Relaxed structures: Y4SiO8

Hydrostatic pressure was applied to Y4SiO8. The atoms and the lattice relaxed at each pressure.

Y4SiO8 (C2/m), at 1.5 GPa, relaxed in r2SCAN (VASP):
{"group": "C2/m", "cell": {"a": 13.661, "b": 3.318, "c": 9.802, "beta": 127.67}, "sites": [["O", "4i", 0.0786, 0, 0.2121], ["O", "4i", 0.0971, 0.5, 0.0208], ["O", "4i", 0.1243, 0, 0.7291], ["O", "4i", 0.1581, 0.5, 0.4938], ["Si", "2a", 0, 0, 0], ["Y", "4i", 0.0353, 0.5, 0.7458], ["Y", "4i", 0.2433, 0.5, 0.3282]]}

Y4SiO8 (C2/m), at 1.5 GPa, relaxed in PBEsol (VASP):
{"group": "C2/m", "cell": {"a": 13.576, "b": 3.301, "c": 9.754, "beta": 127.6}, "sites": [["O", "4i", 0.0797, 0, 0.2146], ["O", "4i", 0.0976, 0.5, 0.0207], ["O", "4i", 0.1242, 0, 0.7288], ["O", "4i", 0.1582, 0.5, 0.4938], ["Si", "2a", 0, 0, 0], ["Y", "4i", 0.0349, 0.5, 0.7451], ["Y", "4i", 0.2433, 0.5, 0.3285]]}

Y4SiO8 (C2/m), at 3 GPa, relaxed in r2SCAN (VASP):
{"group": "C2/m", "cell": {"a": 13.612, "b": 3.308, "c": 9.772, "beta": 127.68}, "sites": [["O", "4i", 0.0785, 0, 0.2125], ["O", "4i", 0.0974, 0.5, 0.0211], ["O", "4i", 0.1251, 0, 0.7298], ["O", "4i", 0.1577, 0.5, 0.4936], ["Si", "2a", 0, 0, 0], ["Y", "4i", 0.0358, 0.5, 0.746], ["Y", "4i", 0.243, 0.5, 0.3282]]}

Y4SiO8 (C2/m), at 3 GPa, relaxed in PBEsol (VASP):
{"group": "C2/m", "cell": {"a": 13.527, "b": 3.291, "c": 9.724, "beta": 127.62}, "sites": [["O", "4i", 0.0795, 0, 0.215], ["O", "4i", 0.0978, 0.5, 0.0211], ["O", "4i", 0.1251, 0, 0.7296], ["O", "4i", 0.1578, 0.5, 0.4935], ["Si", "2a", 0, 0, 0], ["Y", "4i", 0.0355, 0.5, 0.7454], ["Y", "4i", 0.2429, 0.5, 0.3285]]}

Y4SiO8 (C2/m), at 6 GPa, relaxed in r2SCAN (VASP):
{"group": "C2/m", "cell": {"a": 13.521, "b": 3.289, "c": 9.718, "beta": 127.7}, "sites": [["O", "4i", 0.0782, 0, 0.2132], ["O", "4i", 0.0978, 0.5, 0.0217], ["O", "4i", 0.1269, 0, 0.7315], ["O", "4i", 0.157, 0.5, 0.4931], ["Si", "2a", 0, 0, 0], ["Y", "4i", 0.0368, 0.5, 0.7466], ["Y", "4i", 0.2423, 0.5, 0.3282]]}

Y4SiO8 (C2/m), at 6 GPa, relaxed in PBEsol (VASP):
{"group": "C2/m", "cell": {"a": 13.436, "b": 3.272, "c": 9.669, "beta": 127.65}, "sites": [["O", "4i", 0.0792, 0, 0.2157], ["O", "4i", 0.0983, 0.5, 0.0217], ["O", "4i", 0.1269, 0, 0.7314], ["O", "4i", 0.1571, 0.5, 0.4931], ["Si", "2a", 0, 0, 0], ["Y", "4i", 0.0366, 0.5, 0.746], ["Y", "4i", 0.2423, 0.5, 0.3285]]}
